Relaxed structures: Ni2AuIn3

In Ni2AuIn3, every Au atom was replaced by Co, Cu or Ag. Each began in the structure of Ni2AuIn3, and the atoms and the lattice relaxed within its symmetry.

Ni2AuIn3 (Cmmm), relaxed in optB88-vdW (VASP):
{"group": "Cmmm", "cell": {"a": 5.688, "b": 9.128, "c": 4.463}, "sites": [["Au", "2b", 0, 0.5, 0], ["In", "2a", 0, 0, 0], ["In", "4j", 0, 0.301, 0.5], ["Ni", "4e", 0.25, 0.25, 0]]}

Ni2AuIn3 (Cmmm), relaxed in r2SCAN+rVV10 (our DFT code):
{"group": "Cmmm", "cell": {"a": 5.574, "b": 9.017, "c": 4.403}, "sites": [["Au", "2b", 0, 0.5, 0], ["In", "2a", 0, 0, 0], ["In", "4j", 0, 0.3031, 0.5], ["Ni", "4e", 0.25, 0.25, 0]]}

Ni2CoIn3 (Cmmm), relaxed in optB88-vdW (VASP):
{"group": "Cmmm", "cell": {"a": 5.194, "b": 9.343, "c": 4.322}, "sites": [["Co", "2b", 0, 0.5, 0], ["In", "2a", 0, 0, 0], ["In", "4j", 0, 0.3398, 0.5], ["Ni", "4e", 0.25, 0.25, 0]]}

Ni2CoIn3 (Cmmm), relaxed in r2SCAN+rVV10 (our DFT code):
{"group": "Cmmm", "cell": {"a": 5.124, "b": 9.188, "c": 4.269}, "sites": [["Co", "2b", 0, 0.5, 0], ["In", "2a", 0, 0, 0], ["In", "4j", 0, 0.3393, 0.5], ["Ni", "4e", 0.25, 0.25, 0]]}

Ni2CuIn3 (Cmmm), relaxed in optB88-vdW (VASP):
{"group": "Cmmm", "cell": {"a": 5.404, "b": 9.014, "c": 4.428}, "sites": [["Cu", "2b", 0, 0.5, 0], ["In", "2a", 0, 0, 0], ["In", "4j", 0, 0.323, 0.5], ["Ni", "4e", 0.25, 0.25, 0]]}

Ni2CuIn3 (Cmmm), relaxed in r2SCAN+rVV10 (our DFT code):
{"group": "Cmmm", "cell": {"a": 5.304, "b": 8.884, "c": 4.369}, "sites": [["Cu", "2b", 0, 0.5, 0], ["In", "2a", 0, 0, 0], ["In", "4j", 0, 0.324, 0.5], ["Ni", "4e", 0.25, 0.25, 0]]}

Ni2AgIn3 (Cmmm), relaxed in optB88-vdW (VASP):
{"group": "Cmmm", "cell": {"a": 5.682, "b": 9.184, "c": 4.438}, "sites": [["Ag", "2b", 0, 0.5, 0], ["In", "2a", 0, 0, 0], ["In", "4j", 0, 0.2997, 0.5], ["Ni", "4e", 0.25, 0.25, 0]]}

Ni2CoIn3 (Cmmm), held on the lattice of Ni2AuIn3, spin-polarized, relaxed in r2SCAN (our DFT code):
{"group": "Cmmm", "cell": {"a": 5.594, "b": 9.065, "c": 4.426}, "sites": [["Co", "2b", 0, 0.5, 0], ["In", "2a", 0, 0, 0], ["In", "4j", 0, 0.3227, 0.5], ["Ni", "4e", 0.25, 0.25, 0]]}

Ni2CoIn3 (Cmmm), held on the lattice of Ni2AuIn3, spin-polarized, relaxed in PBEsol (our DFT code):
{"group": "Cmmm", "cell": {"a": 5.563, "b": 9.005, "c": 4.407}, "sites": [["Co", "2b", 0, 0.5, 0], ["In", "2a", 0, 0, 0], ["In", "4j", 0, 0.3318, 0.5], ["Ni", "4e", 0.25, 0.25, 0]]}

Ni2CoIn3 (Cmmm), held on the lattice of Ni2AuIn3, spin-polarized, relaxed in optB88-vdW (VASP):
{"group": "Cmmm", "cell": {"a": 5.689, "b": 9.129, "c": 4.463}, "sites": [["Co", "2b", 0, 0.5, 0], ["In", "2a", 0, 0, 0], ["In", "4j", 0, 0.3317, 0.5], ["Ni", "4e", 0.25, 0.25, 0]]}

Ni2CoIn3 (Cmmm), held on the lattice of Ni2AuIn3, spin-polarized, relaxed in r2SCAN+rVV10 (our DFT code):
{"group": "Cmmm", "cell": {"a": 5.574, "b": 9.017, "c": 4.403}, "sites": [["Co", "2b", 0, 0.5, 0], ["In", "2a", 0, 0, 0], ["In", "4j", 0, 0.3227, 0.5], ["Ni", "4e", 0.25, 0.25, 0]]}
